Relaxed structures: Mg2AgInSe4

In Mg2AgInSe4, a fraction x of the Mg atoms was replaced by Ca. Every composition used one cell of 8 atoms with 2 of these sites, and the atoms and the lattice relaxed.

Mg2AgInSe4 (I-42m), relaxed in PBEsol (VASP):
{"group": "I-42m", "cell": {"a": 6.036, "c": 11.725}, "sites": [["Ag", "2a", 0, 0, 0], ["In", "2b", 0, 0, 0.5], ["Mg", "4d", 0, 0.5, 0.25], ["Se", "8i", 0.2483, 0.2483, 0.6276]]}

Mg2AgInSe4 (I-42m), relaxed in N12 (VASP):
{"group": "I-42m", "cell": {"a": 6.036, "c": 11.695}, "sites": [["Ag", "2a", 0, 0, 0], ["In", "2b", 0, 0, 0.5], ["Mg", "4d", 0, 0.5, 0.25], ["Se", "8i", 0.2457, 0.2457, 0.6293]]}

Mg2AgInSe4 (I-42m), relaxed in TPSSh (VASP):
{"group": "I-42m", "cell": {"a": 6.1, "c": 11.812}, "sites": [["Ag", "2a", 0, 0, 0], ["In", "2b", 0, 0, 0.5], ["Mg", "4d", 0, 0.5, 0.25], ["Se", "8i", 0.2449, 0.2449, 0.6292]]}

Mg2AgInSe4 (I-42m), relaxed in optB88-vdW (SIESTA):
{"group": "I-42m", "cell": {"a": 6.129, "c": 11.885}, "sites": [["Ag", "2a", 0, 0, 0], ["In", "2b", 0, 0, 0.5], ["Mg", "4d", 0, 0.5, 0.25], ["Se", "8i", 0.2474, 0.2474, 0.6298]]}

CaMgAgInSe4 (I-4), relaxed in PBEsol (VASP):
{"group": "I-4", "cell": {"a": 6.242, "c": 11.756}, "sites": [["Ag", "2a", 0, 0, 0], ["Ca", "2d", 0, 0.5, 0.75], ["In", "2b", 0, 0, 0.5], ["Mg", "2c", 0, 0.5, 0.25], ["Se", "8g", 0.2299, 0.7365, 0.3799]]}

CaMgAgInSe4 (I-4), relaxed in r2SCAN (VASP):
{"group": "I-4", "cell": {"a": 6.316, "c": 11.73}, "sites": [["Ag", "2a", 0, 0, 0], ["Ca", "2d", 0, 0.5, 0.75], ["In", "2b", 0, 0, 0.5], ["Mg", "2c", 0, 0.5, 0.25], ["Se", "8g", 0.2253, 0.7386, 0.3786]]}

CaMgAgInSe4 (I-4), relaxed in N12 (VASP):
{"group": "I-4", "cell": {"a": 6.251, "c": 11.736}, "sites": [["Ag", "2a", 0, 0, 0], ["Ca", "2d", 0, 0.5, 0.75], ["In", "2b", 0, 0, 0.5], ["Mg", "2c", 0, 0.5, 0.25], ["Se", "8g", 0.2267, 0.7391, 0.3782]]}

CaMgAgInSe4 (I-4), relaxed in TPSSh (VASP):
{"group": "I-4", "cell": {"a": 6.345, "c": 11.787}, "sites": [["Ag", "2a", 0, 0, 0], ["Ca", "2d", 0, 0.5, 0.75], ["In", "2b", 0, 0, 0.5], ["Mg", "2c", 0, 0.5, 0.25], ["Se", "8g", 0.225, 0.7393, 0.3787]]}

CaMgAgInSe4 (I-4), relaxed in optB88-vdW (SIESTA):
{"group": "I-4", "cell": {"a": 6.393, "c": 11.638}, "sites": [["Ag", "2a", 0, 0, 0], ["Ca", "2d", 0, 0.5, 0.75], ["In", "2b", 0, 0, 0.5], ["Mg", "2c", 0, 0.5, 0.25], ["Se", "8g", 0.2298, 0.7387, 0.3769]]}

Ca2AgInSe4 (I-42m), relaxed in PBEsol (VASP):
{"group": "I-42m", "cell": {"a": 6.313, "c": 12.367}, "sites": [["Ag", "2a", 0, 0, 0], ["Ca", "4d", 0, 0.5, 0.25], ["In", "2b", 0, 0, 0.5], ["Se", "8i", 0.2458, 0.2458, 0.613]]}

Ca2AgInSe4 (I-42m), relaxed in N12 (VASP):
{"group": "I-42m", "cell": {"a": 6.352, "c": 12.28}, "sites": [["Ag", "2a", 0, 0, 0], ["Ca", "4d", 0, 0.5, 0.25], ["In", "2b", 0, 0, 0.5], ["Se", "8i", 0.2424, 0.2424, 0.6146]]}

Ca2AgInSe4 (I-42m), relaxed in optB88-vdW (SIESTA):
{"group": "I-42m", "cell": {"a": 6.548, "c": 11.866}, "sites": [["Ag", "2a", 0, 0, 0], ["Ca", "4d", 0, 0.5, 0.25], ["In", "2b", 0, 0, 0.5], ["Se", "8i", 0.2442, 0.2442, 0.6162]]}
